Relaxed structures: ZrNb3CN3

Films of ZrNb3CN3 with (11-20) faces were cut to different thicknesses. Each has the bulk's composition, and bare surfaces. The in-plane lattice was held at the bulk's, and all atoms relaxed.

The (11-20) surface of ZrNb3CN3 (P3m1), 4.6 Å film, relaxed in r2SCAN:
24
Lattice="11.0116 0 0 0 5.2856 0 0 0 16.0345" pbc="T T F"
Zr 6.871 1.18 6.503
C 0.019 2.637 6.542
Nb 1.396 1.129 6.649
N 2.764 2.631 6.604
N 5.446 2.664 6.586
N 8.278 2.671 6.57
Nb 4.045 4.084 6.644
Nb 9.727 4.11 6.623
C 0.002 0.016 8.017
N 5.479 0.024 8.017
N 8.225 0.067 8.017
Nb 4.115 1.615 8.017
Nb 9.674 1.653 8.017
Zr 6.902 3.624 8.017
Nb 1.345 3.657 8.017
N 2.79 5.273 8.017
Nb 1.396 1.129 9.386
N 2.764 2.631 9.43
N 5.446 2.664 9.449
Nb 4.045 4.084 9.39
Nb 9.727 4.11 9.412
Zr 6.871 1.18 9.532
C 0.019 2.637 9.493
N 8.278 2.671 9.464

The (11-20) surface of ZrNb3CN3 (P3m1), 4.6 Å film, relaxed in PBEsol:
24
Lattice="10.9051 0 0 0 5.2555 0 0 0 16.0345" pbc="T T F"
Zr 6.808 1.137 6.511
C 0.018 2.639 6.556
N 2.738 2.624 6.61
N 5.391 2.624 6.592
N 8.206 2.639 6.575
Nb 9.598 4.117 6.635
Nb 1.381 1.128 6.656
Nb 4.034 4.078 6.661
C 0.001 0.02 8.017
N 5.431 0.018 8.017
N 8.159 0.056 8.017
Nb 4.079 1.604 8.017
Nb 9.567 1.654 8.017
Nb 1.337 3.638 8.017
Zr 6.835 3.599 8.017
N 2.748 5.251 8.017
Nb 1.381 1.128 9.378
N 2.738 2.624 9.425
N 5.391 2.624 9.442
Nb 4.034 4.078 9.374
Nb 9.598 4.117 9.4
Zr 6.808 1.137 9.523
C 0.018 2.639 9.478
N 8.206 2.639 9.46

The (11-20) surface of ZrNb3CN3 (P3m1), 6.1 Å film, relaxed in r2SCAN:
32
Lattice="11.0116 0 0 0 5.2856 0 0 0 17.5518" pbc="T T F"
Zr 6.884 1.168 6.464
Nb 1.369 1.138 6.639
C 0.02 2.642 6.552
N 2.765 2.635 6.642
N 5.446 2.656 6.586
N 8.289 2.662 6.57
Nb 9.685 4.132 6.618
Nb 4.082 4.111 6.662
C 0.011 0.012 7.943
N 8.263 0.031 7.889
N 5.455 5.281 7.91
Nb 4.121 1.664 7.997
Nb 9.67 1.695 7.98
Nb 1.347 3.61 7.993
Zr 6.893 3.585 8.002
N 2.781 5.263 7.982
Zr 6.893 0.942 9.55
Nb 1.347 0.967 9.559
N 2.781 2.62 9.57
N 5.455 2.638 9.641
C 0.011 2.655 9.608
Nb 4.121 4.307 9.555
Nb 9.67 4.338 9.572
N 8.263 2.673 9.662
Nb 4.082 1.468 10.889
Nb 9.685 1.489 10.933
Nb 1.369 3.781 10.913
N 2.765 5.278 10.91
N 5.446 0.014 10.965
N 8.289 0.019 10.982
C 0.02 5.284 10.999
Zr 6.884 3.811 11.088

The (11-20) surface of ZrNb3CN3 (P3m1), 6.1 Å film, relaxed in PBEsol:
32
Lattice="10.9051 0 0 0 5.2555 0 0 0 17.5518" pbc="T T F"
Zr 6.818 1.133 6.469
C 0.012 2.627 6.558
N 2.741 2.62 6.636
N 5.396 2.625 6.592
N 8.209 2.633 6.576
Nb 9.573 4.136 6.631
Nb 1.362 1.12 6.658
Nb 4.059 4.107 6.674
N 8.19 0.027 7.917
N 5.402 5.253 7.933
C 0.008 0.013 7.968
Nb 4.083 1.66 8.003
Nb 9.568 1.693 7.993
Nb 1.336 3.588 7.992
Zr 6.827 3.574 7.994
N 2.751 5.237 7.996
Nb 4.083 4.288 9.548
Zr 6.827 0.946 9.557
Nb 1.336 0.96 9.56
C 0.008 2.64 9.584
N 2.751 2.609 9.556
N 5.402 2.625 9.619
N 8.19 2.655 9.635
Nb 9.568 4.321 9.559
Nb 4.059 1.48 10.878
Nb 9.573 1.508 10.92
Nb 1.362 3.747 10.893
N 2.741 5.247 10.916
N 8.209 0.005 10.976
C 0.012 5.254 10.994
N 5.396 5.253 10.96
Zr 6.818 3.76 11.083

The (11-20) surface of ZrNb3CN3 (P3m1), 7.6 Å film, relaxed in r2SCAN:
40
Lattice="11.0116 0 0 0 5.2856 0 0 0 19.069" pbc="T T F"
Zr 6.874 1.181 6.455
N 8.302 2.663 6.537
Nb 1.38 1.101 6.623
C 0.029 2.617 6.552
N 5.422 2.672 6.573
Nb 9.759 4.14 6.577
N 2.758 2.61 6.664
Nb 4.006 4.127 6.658
N 5.456 0.009 7.902
N 8.263 0.035 7.882
Zr 6.902 3.573 7.946
Nb 4.13 1.689 8.031
Nb 9.657 1.705 8.007
Nb 1.334 3.588 8.021
C 11.01 5.285 7.955
N 2.793 5.25 8.051
Nb 1.358 0.931 9.535
Zr 6.887 0.945 9.535
N 2.798 2.613 9.535
N 5.46 2.629 9.535
C 11.001 2.647 9.535
N 8.26 2.689 9.535
Nb 4.161 4.381 9.535
Nb 9.66 4.385 9.535
Nb 4.13 1.689 11.038
Nb 1.334 3.588 11.049
N 2.793 5.25 11.018
Nb 9.657 1.705 11.062
Zr 6.902 3.573 11.123
C 11.01 5.285 11.114
N 5.456 0.009 11.167
N 8.263 0.035 11.187
Nb 1.38 1.101 12.446
N 2.758 2.61 12.405
Nb 4.006 4.127 12.411
C 0.029 2.617 12.517
N 5.422 2.672 12.496
N 8.302 2.663 12.532
Nb 9.759 4.14 12.492
Zr 6.874 1.181 12.614

The (11-20) surface of ZrNb3CN3 (P3m1), 7.6 Å film, relaxed in PBEsol:
40
Lattice="10.9051 0 0 0 5.2555 0 0 0 19.069" pbc="T T F"
Zr 6.805 1.136 6.447
N 8.224 2.623 6.545
Nb 1.37 1.102 6.641
C 0.02 2.619 6.559
N 5.375 2.629 6.585
Nb 9.606 4.149 6.599
N 2.736 2.61 6.658
Nb 4.017 4.122 6.67
N 5.409 0.001 7.938
N 8.193 0.022 7.918
C 0.003 0.01 7.975
Nb 4.087 1.676 8.037
Nb 9.559 1.703 8.01
Nb 1.323 3.574 8.021
Zr 6.837 3.552 7.952
N 2.758 5.228 8.058
Nb 1.346 0.939 9.535
Zr 6.824 0.915 9.535
N 2.764 2.615 9.535
N 5.403 2.609 9.535
C 10.897 2.643 9.535
N 8.191 2.654 9.535
Nb 4.115 4.348 9.535
Nb 9.56 4.366 9.535
Nb 4.087 1.676 11.032
Nb 1.323 3.574 11.048
N 2.758 5.228 11.011
C 0.003 0.01 11.094
N 5.409 0.001 11.131
Nb 9.559 1.703 11.059
Zr 6.837 3.552 11.117
N 8.193 0.022 11.151
Nb 1.37 1.102 12.428
N 2.736 2.61 12.411
Nb 4.017 4.122 12.399
C 0.02 2.619 12.51
N 5.375 2.629 12.484
N 8.224 2.623 12.524
Nb 9.606 4.149 12.47
Zr 6.805 1.136 12.622
